Relaxed structures: RhCu4Al5

The outermost plane of Cu on both faces of a (110) film of RhCu4Al5 was replaced by Co, Ni or Ag. The film has 20 atoms in its cell. They relaxed, at the in-plane lattice that an earlier step gave it.

A (110) film of RhCu4Al5, about 9 Å thick ({310} on the underlying cubic axes), relaxed in PBEsol (our DFT code):
20
Lattice="2.994 0 0 0 9.2906 0 0 0 21.3625" pbc="T T F"
Al 0 5.763 6.562
Cu 1.497 0.956 6.731
Al 0 2.816 7.285
Cu 1.497 7.605 7.291
Rh 1.497 4.652 8.324
Al 0 0.002 8.421
Al 0 6.569 9.205
Cu 1.497 1.873 9.36
Al 0 3.728 10.176
Cu 1.497 8.307 10.313
Cu 1.497 5.629 11.05
Al 0 0.917 11.187
Cu 1.497 2.772 12.003
Al 0 7.367 12.157
Al 0 4.643 12.942
Rh 1.497 9.284 13.039
Al 0 1.829 14.077
Cu 1.497 6.331 14.072
Cu 1.497 3.69 14.632
Al 0 8.173 14.8

A (110) film of RhCu4Al5, about 9 Å thick ({310} on the underlying cubic axes), relaxed in AM05 (SIESTA):
20
Lattice="2.994 0 0 0 9.2906 0 0 0 21.3625" pbc="T T F"
Al 0 5.723 6.513
Cu 1.497 0.919 6.677
Al 0 2.796 7.283
Cu 1.497 7.586 7.291
Rh 1.497 4.646 8.318
Al 0 0 8.425
Al 0 6.562 9.191
Cu 1.497 1.872 9.347
Al 0 3.73 10.179
Cu 1.497 8.302 10.303
Cu 1.497 5.634 11.06
Al 0 0.915 11.184
Cu 1.497 2.773 12.015
Al 0 7.374 12.172
Al 0 4.645 12.938
Rh 1.497 0 13.045
Al 0 1.849 14.08
Cu 1.497 6.35 14.072
Cu 1.497 3.727 14.685
Al 0 8.213 14.849

A (110) film of RhCu4Al5, about 9 Å thick ({310} on the underlying cubic axes), with Co for the outermost Cu, spin-polarized, relaxed in PBEsol (our DFT code):
20
Lattice="2.994 0 0 0 9.2906 0 0 0 21.2389" pbc="T T F"
Al 0 5.743 6.493
Co 1.497 0.916 6.791
Cu 1.497 7.6 7.206
Al 0 2.718 7.259
Rh 1.497 4.641 8.248
Al 0 0.008 8.354
Al 0 6.567 9.137
Cu 1.497 1.866 9.274
Al 0 3.728 10.12
Cu 1.497 8.307 10.253
Cu 1.497 5.629 10.986
Al 0 0.917 11.119
Cu 1.497 2.779 11.965
Al 0 7.369 12.102
Al 0 4.637 12.885
Rh 1.497 0.004 12.991
Al 0 1.928 13.98
Cu 1.497 6.336 14.033
Co 1.497 3.729 14.448
Al 0 8.193 14.746

A (110) film of RhCu4Al5, about 9 Å thick ({310} on the underlying cubic axes), with Co for the outermost Cu, spin-polarized, relaxed in AM05 (SIESTA):
20
Lattice="2.994 0 0 0 9.2906 0 0 0 21.2389" pbc="T T F"
Al 0 5.711 6.443
Co 1.497 0.895 6.77
Al 0 2.707 7.246
Cu 1.497 7.591 7.202
Rh 1.497 4.629 8.239
Al 0 0.005 8.36
Al 0 6.558 9.116
Cu 1.497 1.865 9.268
Al 0 3.732 10.122
Cu 1.497 8.298 10.244
Cu 1.497 5.638 10.995
Al 0 0.913 11.117
Cu 1.497 2.78 11.971
Al 0 7.378 12.122
Al 0 4.64 12.878
Rh 1.497 0.016 13
Al 0 1.939 13.993
Cu 1.497 6.345 14.037
Co 1.497 3.75 14.469
Al 0 8.225 14.796

A (110) film of RhCu4Al5, about 9 Å thick ({310} on the underlying cubic axes), with Ni for the outermost Cu, relaxed in PBEsol (our DFT code):
20
Lattice="2.994 0 0 0 9.2906 0 0 0 21.2389" pbc="T T F"
Al 0 5.748 6.492
Ni 1.497 0.939 6.808
Cu 1.497 7.597 7.22
Al 0 2.753 7.251
Rh 1.497 4.657 8.246
Al 0 0.001 8.367
Al 0 6.569 9.141
Cu 1.497 1.874 9.289
Al 0 3.732 10.11
Cu 1.497 8.3 10.256
Cu 1.497 5.635 10.983
Al 0 0.913 11.129
Cu 1.497 2.772 11.95
Al 0 7.367 12.098
Al 0 4.644 12.872
Rh 1.497 9.279 12.993
Al 0 1.893 13.987
Cu 1.497 6.339 14.019
Ni 1.497 3.707 14.431
Al 0 8.188 14.747

A (110) film of RhCu4Al5, about 9 Å thick ({310} on the underlying cubic axes), with Ni for the outermost Cu, relaxed in AM05 (SIESTA):
20
Lattice="2.994 0 0 0 9.2906 0 0 0 21.2389" pbc="T T F"
Al 0 5.715 6.444
Ni 1.497 0.918 6.785
Al 0 2.741 7.241
Cu 1.497 7.589 7.213
Rh 1.497 4.647 8.241
Al 0 9.29 8.372
Al 0 6.562 9.121
Cu 1.497 1.873 9.281
Al 0 3.736 10.114
Cu 1.497 8.293 10.247
Cu 1.497 5.643 10.991
Al 0 0.91 11.125
Cu 1.497 2.772 11.957
Al 0 7.374 12.118
Al 0 4.646 12.867
Rh 1.497 9.289 12.998
Al 0 1.904 13.998
Cu 1.497 6.347 14.026
Ni 1.497 3.728 14.454
Al 0 8.221 14.795

A (110) film of RhCu4Al5, about 9 Å thick ({310} on the underlying cubic axes), with Ag for the outermost Cu, relaxed in PBEsol (our DFT code):
20
Lattice="2.994 0 0 0 9.2906 0 0 0 21.2389" pbc="T T F"
Ag 1.497 0.892 6.322
Al 0 5.732 6.485
Al 0 2.828 7.251
Cu 1.497 7.52 7.312
Al 0 0.001 8.33
Rh 1.497 4.655 8.263
Al 0 6.545 9.185
Cu 1.497 1.863 9.295
Al 0 3.725 10.117
Cu 1.497 8.338 10.207
Cu 1.497 5.598 11.032
Al 0 0.92 11.122
Cu 1.497 2.783 11.944
Al 0 7.391 12.054
Al 0 4.644 12.909
Rh 1.497 9.281 12.976
Cu 1.497 6.416 13.927
Al 0 1.818 13.988
Al 0 8.204 14.754
Ag 1.497 3.753 14.917

A (110) film of RhCu4Al5, about 9 Å thick ({310} on the underlying cubic axes), with Ag for the outermost Cu, relaxed in AM05 (SIESTA):
20
Lattice="2.994 0 0 0 9.2906 0 0 0 21.2389" pbc="T T F"
Ag 1.497 0.864 6.263
Al 0 5.692 6.441
Al 0 2.806 7.247
Cu 1.497 7.511 7.294
Al 0 0.003 8.326
Rh 1.497 4.647 8.261
Al 0 6.54 9.172
Cu 1.497 1.863 9.283
Al 0 3.728 10.121
Cu 1.497 8.33 10.197
Cu 1.497 5.606 11.041
Al 0 0.917 11.118
Cu 1.497 2.783 11.956
Al 0 7.396 12.067
Al 0 4.642 12.913
Rh 1.497 9.289 12.978
Cu 1.497 6.425 13.945
Al 0 1.839 13.992
Al 0 8.244 14.798
Ag 1.497 3.782 14.976
